Relaxed structures: GaAl5PAs5

In GaAl5PAs5, every P atom was replaced by N or Sb. Each began in the structure of GaAl5PAs5, and the atoms and the lattice relaxed within its symmetry.

GaAl5PAs5 (P3m1), relaxed in HSE06 (our DFT code):
{"group": "P3m1", "cell": {"a": 3.985, "c": 19.653}, "sites": [["Al", "1a", 0, 0, 0.1676], ["Al", "1a", 0, 0, 0.5042], ["Al", "1a", 0, 0, 0.8311], ["Al", "1c", "2/3", "1/3", 0.3358], ["Al", "1c", "2/3", "1/3", 0.6629], ["As", "1a", 0, 0, 0.2932], ["As", "1a", 0, 0, 0.9567], ["As", "1c", "2/3", "1/3", 0.1253], ["As", "1c", "2/3", "1/3", 0.4613], ["As", "1c", "2/3", "1/3", 0.7885], ["Ga", "1c", "2/3", "1/3", 0.9998], ["P", "1a", 0, 0, 0.6254]]}

GaAl5PAs5 (P3m1), relaxed in MS2 (GPAW):
{"group": "P3m1", "cell": {"a": 3.986, "c": 19.663}, "sites": [["Al", "1a", 0, 0, 0.1675], ["Al", "1a", 0, 0, 0.5043], ["Al", "1a", 0, 0, 0.8311], ["Al", "1c", "2/3", "1/3", 0.3358], ["Al", "1c", "2/3", "1/3", 0.6629], ["As", "1a", 0, 0, 0.2931], ["As", "1a", 0, 0, 0.9566], ["As", "1c", "2/3", "1/3", 0.1255], ["As", "1c", "2/3", "1/3", 0.4613], ["As", "1c", "2/3", "1/3", 0.7885], ["Ga", "1c", "2/3", "1/3", 0.9999], ["P", "1a", 0, 0, 0.6254]]}

GaAl5PAs5 (P3m1), relaxed in HSEsol (VASP):
{"group": "P3m1", "cell": {"a": 3.957, "c": 19.513}, "sites": [["Al", "1a", 0, 0, 0.1673], ["Al", "1a", 0, 0, 0.5041], ["Al", "1a", 0, 0, 0.8315], ["Al", "1c", "2/3", "1/3", 0.3356], ["Al", "1c", "2/3", "1/3", 0.6632], ["As", "1a", 0, 0, 0.2929], ["As", "1a", 0, 0, 0.9571], ["As", "1c", "2/3", "1/3", 0.125], ["As", "1c", "2/3", "1/3", 0.4611], ["As", "1c", "2/3", "1/3", 0.7888], ["Ga", "1c", "2/3", "1/3", 0.9998], ["P", "1a", 0, 0, 0.6255]]}

GaAl5PAs5 (P3m1), relaxed in LDA (SIESTA):
{"group": "P3m1", "cell": {"a": 3.964, "c": 19.564}, "sites": [["Al", "1a", 0, 0, 0.1674], ["Al", "1a", 0, 0, 0.5042], ["Al", "1a", 0, 0, 0.8313], ["Al", "1c", "2/3", "1/3", 0.3357], ["Al", "1c", "2/3", "1/3", 0.663], ["As", "1a", 0, 0, 0.2929], ["As", "1a", 0, 0, 0.9569], ["As", "1c", "2/3", "1/3", 0.1252], ["As", "1c", "2/3", "1/3", 0.4612], ["As", "1c", "2/3", "1/3", 0.7887], ["Ga", "1c", "2/3", "1/3", 0.9999], ["P", "1a", 0, 0, 0.6255]]}

GaAl5NAs5 (P3m1), unstable to distortion according to a learned potential, relaxed in PBEsol (our DFT code):
{"group": "P3m1", "cell": {"a": 3.871, "c": 19.016}, "sites": [["Al", "1a", 0, 0, 0.1714], ["Al", "1a", 0, 0, 0.5257], ["Al", "1a", 0, 0, 0.8192], ["Al", "1c", "2/3", "1/3", 0.3475], ["Al", "1c", "2/3", "1/3", 0.6441], ["As", "1a", 0, 0, 0.3006], ["As", "1a", 0, 0, 0.949], ["As", "1c", "2/3", "1/3", 0.1246], ["As", "1c", "2/3", "1/3", 0.4765], ["As", "1c", "2/3", "1/3", 0.7732], ["Ga", "1c", "2/3", "1/3", 0.9961], ["N", "1a", 0, 0, 0.624]]}

GaAl5NAs5 (P3m1), unstable to distortion according to a learned potential, relaxed in r2SCAN (our DFT code):
{"group": "P3m1", "cell": {"a": 3.879, "c": 18.984}, "sites": [["Al", "1a", 0, 0, 0.171], ["Al", "1a", 0, 0, 0.5252], ["Al", "1a", 0, 0, 0.8194], ["Al", "1c", "2/3", "1/3", 0.3471], ["Al", "1c", "2/3", "1/3", 0.645], ["As", "1a", 0, 0, 0.3007], ["As", "1a", 0, 0, 0.9492], ["As", "1c", "2/3", "1/3", 0.125], ["As", "1c", "2/3", "1/3", 0.4766], ["As", "1c", "2/3", "1/3", 0.7737], ["Ga", "1c", "2/3", "1/3", 0.9958], ["N", "1a", 0, 0, 0.6233]]}

GaAl5NAs5 (P3m1), unstable to distortion according to a learned potential, relaxed in HSEsol (VASP):
{"group": "P3m1", "cell": {"a": 3.853, "c": 18.88}, "sites": [["Al", "1a", 0, 0, 0.171], ["Al", "1a", 0, 0, 0.5255], ["Al", "1a", 0, 0, 0.8195], ["Al", "1c", "2/3", "1/3", 0.3472], ["Al", "1c", "2/3", "1/3", 0.6448], ["As", "1a", 0, 0, 0.3006], ["As", "1a", 0, 0, 0.9494], ["As", "1c", "2/3", "1/3", 0.1246], ["As", "1c", "2/3", "1/3", 0.4766], ["As", "1c", "2/3", "1/3", 0.7736], ["Ga", "1c", "2/3", "1/3", 0.9957], ["N", "1a", 0, 0, 0.6236]]}

GaAl5NAs5 (P3m1), unstable to distortion according to a learned potential, relaxed in LDA (SIESTA):
{"group": "P3m1", "cell": {"a": 3.86, "c": 18.94}, "sites": [["Al", "1a", 0, 0, 0.1715], ["Al", "1a", 0, 0, 0.5252], ["Al", "1a", 0, 0, 0.8191], ["Al", "1c", "2/3", "1/3", 0.3476], ["Al", "1c", "2/3", "1/3", 0.6443], ["As", "1a", 0, 0, 0.3007], ["As", "1a", 0, 0, 0.9488], ["As", "1c", "2/3", "1/3", 0.1249], ["As", "1c", "2/3", "1/3", 0.4767], ["As", "1c", "2/3", "1/3", 0.7733], ["Ga", "1c", "2/3", "1/3", 0.9962], ["N", "1a", 0, 0, 0.6237]]}

GaAl5SbAs5 (P3m1), relaxed in HSE06 (our DFT code):
{"group": "P3m1", "cell": {"a": 4.064, "c": 20.092}, "sites": [["Al", "1a", 0, 0, 0.1653], ["Al", "1a", 0, 0, 0.4912], ["Al", "1a", 0, 0, 0.8387], ["Al", "1c", "2/3", "1/3", 0.3284], ["Al", "1c", "2/3", "1/3", 0.6763], ["As", "1a", 0, 0, 0.2884], ["As", "1a", 0, 0, 0.9618], ["As", "1c", "2/3", "1/3", 0.1256], ["As", "1c", "2/3", "1/3", 0.4515], ["As", "1c", "2/3", "1/3", 0.799], ["Ga", "1c", "2/3", "1/3", 0.0025], ["Sb", "1a", 0, 0, 0.6235]]}

GaAl5SbAs5 (P3m1), relaxed in PBEsol (our DFT code):
{"group": "P3m1", "cell": {"a": 4.055, "c": 20.059}, "sites": [["Al", "1a", 0, 0, 0.1651], ["Al", "1a", 0, 0, 0.491], ["Al", "1a", 0, 0, 0.8389], ["Al", "1c", "2/3", "1/3", 0.3282], ["Al", "1c", "2/3", "1/3", 0.6766], ["As", "1a", 0, 0, 0.2882], ["As", "1a", 0, 0, 0.9621], ["As", "1c", "2/3", "1/3", 0.1254], ["As", "1c", "2/3", "1/3", 0.4513], ["As", "1c", "2/3", "1/3", 0.7993], ["Ga", "1c", "2/3", "1/3", 0.0026], ["Sb", "1a", 0, 0, 0.6233]]}

GaAl5SbAs5 (P3m1), relaxed in r2SCAN (our DFT code):
{"group": "P3m1", "cell": {"a": 4.06, "c": 20.095}, "sites": [["Al", "1a", 0, 0, 0.1651], ["Al", "1a", 0, 0, 0.4911], ["Al", "1a", 0, 0, 0.8389], ["Al", "1c", "2/3", "1/3", 0.3283], ["Al", "1c", "2/3", "1/3", 0.6766], ["As", "1a", 0, 0, 0.2881], ["As", "1a", 0, 0, 0.9619], ["As", "1c", "2/3", "1/3", 0.1254], ["As", "1c", "2/3", "1/3", 0.4513], ["As", "1c", "2/3", "1/3", 0.7992], ["Ga", "1c", "2/3", "1/3", 0.0027], ["Sb", "1a", 0, 0, 0.6234]]}

GaAl5SbAs5 (P3m1), relaxed in MS2 (GPAW):
{"group": "P3m1", "cell": {"a": 4.064, "c": 20.096}, "sites": [["Al", "1a", 0, 0, 0.1652], ["Al", "1a", 0, 0, 0.4912], ["Al", "1a", 0, 0, 0.8387], ["Al", "1c", "2/3", "1/3", 0.3284], ["Al", "1c", "2/3", "1/3", 0.6764], ["As", "1a", 0, 0, 0.2883], ["As", "1a", 0, 0, 0.9617], ["As", "1c", "2/3", "1/3", 0.1257], ["As", "1c", "2/3", "1/3", 0.4514], ["As", "1c", "2/3", "1/3", 0.7991], ["Ga", "1c", "2/3", "1/3", 0.0026], ["Sb", "1a", 0, 0, 0.6235]]}

GaAl5SbAs5 (P3m1), relaxed in HSEsol (VASP):
{"group": "P3m1", "cell": {"a": 4.035, "c": 19.953}, "sites": [["Al", "1a", 0, 0, 0.165], ["Al", "1a", 0, 0, 0.4908], ["Al", "1a", 0, 0, 0.8391], ["Al", "1c", "2/3", "1/3", 0.3281], ["Al", "1c", "2/3", "1/3", 0.6768], ["As", "1a", 0, 0, 0.2881], ["As", "1a", 0, 0, 0.9622], ["As", "1c", "2/3", "1/3", 0.1253], ["As", "1c", "2/3", "1/3", 0.4512], ["As", "1c", "2/3", "1/3", 0.7994], ["Ga", "1c", "2/3", "1/3", 0.0025], ["Sb", "1a", 0, 0, 0.6233]]}

GaAl5SbAs5 (P3m1), relaxed in LDA (SIESTA):
{"group": "P3m1", "cell": {"a": 4.043, "c": 19.992}, "sites": [["Al", "1a", 0, 0, 0.165], ["Al", "1a", 0, 0, 0.4913], ["Al", "1a", 0, 0, 0.8388], ["Al", "1c", "2/3", "1/3", 0.3283], ["Al", "1c", "2/3", "1/3", 0.6764], ["As", "1a", 0, 0, 0.2882], ["As", "1a", 0, 0, 0.9619], ["As", "1c", "2/3", "1/3", 0.1255], ["As", "1c", "2/3", "1/3", 0.4514], ["As", "1c", "2/3", "1/3", 0.7992], ["Ga", "1c", "2/3", "1/3", 0.0026], ["Sb", "1a", 0, 0, 0.6234]]}
